Computed properties of Hf2Zr4Ga3N3 (P1)

Hf2Zr4Ga3N3 was derived from Hf2GaN (R3m) by replacing 66.7% of the Hf by Zr in an ordered pattern.

How was it computed?
Our DFT code relaxed the cell in r2SCAN, with our DFT code's soft PAW datasets, plane waves to 500 eV, Gaussian smearing of 0.1 eV. A copy was also relaxed with the hybrid HSE06 (our DFT code).

Computing times, on virtual CPUs of a shared AMD EPYC server
Method | k-points | One run
r2SCAN (our DFT code) | 6×6×4 | 3.6 min on 1 CPU
r2SCAN+SOC (our DFT code) | 6×6×4 | 3.2 min on 4 CPUs
HSE06 (our DFT code) | 6×6×4 | 2.5 min on 6 CPUs
One run is the wall time to compute the 12-atom cell from scratch, at fixed geometry with those k-points, plus any analysis of its bands, orbitals and charges, which differs between methods.

HSE06 tends to make a metal's bands too wide and its moments too large, so a GGA is often nearer to measurement. The density of states is a broadened average over interpolated bands, and can be 20% or more from the value at the Fermi level itself.

Where are the atoms?
data_Hf2Zr4Ga3N3
_symmetry_space_group_name_H-M 'P1'
_symmetry_Int_Tables_number 1
_cell_length_a 5.595
_cell_length_b 5.597
_cell_length_c 7.281
_cell_angle_alpha 97.37
_cell_angle_beta 97.36
_cell_angle_gamma 119.99
loop_
_atom_site_label
_atom_site_fract_x
_atom_site_fract_y
_atom_site_fract_z
N1 0.2693 0.933 0.8234
N2 0.9465 0.2821 0.8233
N3 0.6076 0.6084 0.8234
Ga1 0.1044 0.759 0.3164
Ga2 0.764 0.1086 0.3172
Ga3 0.4482 0.4488 0.3173
Zr1 0.0018 0.0029 0.0039
Zr2 0.6648 0.3318 0.9986
Hf1 0.3341 0.666 0.9976
Zr3 0.5479 0.8809 0.6385
Zr4 0.2108 0.2094 0.6342
Hf2 0.8787 0.5474 0.6409

What does the calculation predict?
Property | Method and value
Formation energy (eV/atom) | r2SCAN gives −1.232, HSE06 gives −1.207
Volume per atom (Å³) | r2SCAN gives 15.91, HSE06 gives 15.85
Density of states within 0.4 eV of E_F (states/eV per atom) | r2SCAN gives 0.35, HSE06 gives 0.30

It has no band gap in r2SCAN, and the states at the Fermi level are mainly Zr d and Hf d. It has none in HSE06 either. GAM in the program VASP disagrees on the formation energy, giving −0.825 eV/atom.

What is known of its stability?
At 0 K, r2SCAN finds no imaginary vibration at the zone centre.